Magnetic moments of HoMn4Ni8 (Fmm2)

The starting structure is that of GdFe4Al8 (I4/mmm), with Gd replaced by Ho, Fe replaced by Mn, and Al replaced by Ni.

VASP relaxed the atoms and the lattice in PBE, with PBE PAW potentials (Mn_pv, Ni_pv, Ho_3), a 520 eV cutoff, Gaussian smearing of 0.1 eV and 6×6×2 k-points along the computed cell's own vectors. The spins are collinear and spin–orbit coupling is left out, so no moment has an orbital part. An atom's moment is the part within a sphere round it, so the atoms' moments needn't add up to the cell's. In a test, such moments on V to Ni lay typically 0.2 to 0.4 μB from measured ordered moments. In a test, a search of spin orders like the one below ended with antiparallel spins for three in four known antiferromagnets, and with parallel ones for seven in eight ferromagnets.

Computing times, on virtual CPUs of a shared server
Method | k-points | Work | Runs | Total CPU time
PBE (VASP) | 6×6×2 | 1 cell of 26 atoms, relaxed | 11 | 19 h
A total includes any relaxation, mostly from another method's geometry, and further runs for band edges, spin states, other properties or references, whose cells and meshes can differ.

The relaxed crystal lies within 0.1 Å of the higher symmetry I4/mmm. In a test of crystals so near a higher symmetry, about one in twenty had stopped over 1 meV per atom short of its minimum. The 4f electrons of Ho are frozen in the core, as in Ho³⁺, so no computed moment includes theirs. By Hund's rules the free ion has 10 μB, from spin and orbit together, and a crystal's field can lower that. The PBE formation energy is against the pure elements, each relaxed by the same method, and has no fitted corrections. In a test on known compounds, such values lay typically 0.05 eV per atom from measured enthalpies, and over 0.18 in one case of ten. It doesn't show whether the crystal is stable against other compounds.

The crystal is orthorhombic (Fmm2). Its 26-atom cell in extended XYZ format, in Å:
26
Lattice="0 0 -4.7172 4.1559 -4.1559 -2.3586 -8.3166 -8.3166 0" pbc="T T T"
Mn -2.092 -10.382 -3.538
Mn -2.092 -10.382 -5.896
Mn 2.078 -2.078 -3.538
Mn 2.078 -2.078 -5.897
Mn 2.066 -6.224 -5.896
Mn 2.066 -6.224 -3.538
Mn -2.08 -6.237 -5.896
Mn -2.08 -6.237 -3.538
Ni -4.158 -9.507 -2.359
Ni -4.158 -7.093 -2.359
Ni -2.968 -8.316 -4.717
Ni -5.382 -8.317 -4.717
Ni -4.16 -6.017 -4.717
Ni -4.161 -10.666 -4.717
Ni -6.458 -8.315 -2.359
Ni -1.809 -8.314 -2.359
Ni 0 -5.349 -4.717
Ni 0.001 -2.935 -4.717
Ni 1.191 -4.158 -2.359
Ni -1.224 -4.159 -2.359
Ni -0.002 -1.858 -2.359
Ni -0.002 -6.508 -2.359
Ni -2.3 -4.157 -4.717
Ni 2.35 -4.156 -4.717
Ho 4.154 -4.154 -2.359
Ho -0.004 -8.312 -4.717

Spin moments in μB, without the 4f electrons of Ho, in the same order of atoms:
PBE: 2.75 −2.75 2.75 −2.75 −2.75 2.75 −2.75 2.75 0.00 0.00 0.00 0.00 0.00 0.00 0.00 0.00 0.00 0.00 0.00 0.00 0.00 0.00 0.00 0.00 0.00 0.00

Property | Method and value
Net spin moment of the 26-atom cell, without the 4f electrons of Ho | PBE gives 0.00 μB
Formation energy | PBE gives −0.133 eV/atom
Volume | PBE gives 12.54 Å³ per atom

In PBE the state given has antiparallel spins that cancel, and no gap or one of under 0.1 eV. Its spins started with sizes of 4 μB on Mn and 1.5 μB on Ni. The cell was doubled to hold this order. The crystal was first relaxed from a start with parallel spins, and two other patterns of signs were then tried at that geometry. The lower lay 61 meV per atom of Mn or Ni below the first state, so it was relaxed in its turn and is the one given. The first had parallel spins, with a net moment of 24.83 μB for this cell. An order that wasn't tried may lie lower. The relaxation kept the symmetry of the atoms and their starting spins. Any distortions of under 0.02 Å were then averaged out. The crystal started in the space group I4/mmm and ended in Fmm2. That change may belong to this one state at 0 K, and need not be seen in a sample.